Crystal record: Ti2SnO6 (Ima2)

Ti2SnO6 was derived from SiO2 (Ibam) by replacing 33.3% of the Si by Sn in an ordered pattern, then replacing Si by Ti.

The geometry is from r2SCAN (our DFT code, 500 eV cutoff) under symmetry constraints. Values from PBEsol (our DFT code) follow a separate relaxation.

Computing times, on virtual CPUs of a shared AMD EPYC server
Method | k-points | One run
r2SCAN (our DFT code) | 5×5×5 | 2.4 min on 1 CPU
PBEsol (our DFT code) | 5×5×5 | 1.7 min on 1 CPU
MS0 (VASP) | 5×5×5 | not given
One run is the wall time to compute the 18-atom cell from scratch, at fixed geometry with those k-points, plus any analysis of its bands, orbitals and charges, which differs between methods.

The crystal is orthorhombic (Ima2). Its primitive cell in fractional coordinates:
a, b, c = 8.369, 8.369, 8.369 Å; α, β, γ = 143°, 86.92°, 104.78°
O 0.8098 0.6259 0.4357
O 0.2012 0.3531 0.5543
O 0.7012 0.1469 0.848
O 0.3098 0.8741 0.184
O 0.7372 0.8616 0.2899
O 0.2672 0.1642 0.72
O 0.5558 0.4527 0.72
O 0.4283 0.5526 0.2899
O 0.7672 0.0473 0.103
O 0.2372 0.9474 0.8756
O 0.9283 0.6384 0.8756
O 0.0558 0.3358 0.103
Ti 0.7473 0.75 0.9973
Ti 0.2473 0.25 0.9973
Ti 0.337 0.2106 0.5477
Ti 0.837 0.2894 0.1264
Sn 0.6662 0.7898 0.456
Sn 0.1662 0.7102 0.8764

Property | r2SCAN | PBEsol
Band gap (eV) | 4.04 | 3.49
Formation energy (eV/atom) | −2.601 | −2.443
Volume per atom (Å³) | 18.31 | 19.50
Harmonic-mean electron mass (m_e) | 1.365 | 1.463

In r2SCAN the gap is nearly direct; the valence edge is mainly O p; the conduction edge is mainly Ti d and Sn s. In VASP, PBEsol gives a volume per atom of 19.06 Å³ (while in our DFT code it gives 19.50 Å³). mBJ in the program VASP has no result, as it failed a test of convergence. The hybrid HSE06 in our DFT code has no result, as it relaxes the crystal to another structure.

At 0 K, r2SCAN finds it unstable, with imaginary vibration at the zone centre (down to 39i cm⁻¹).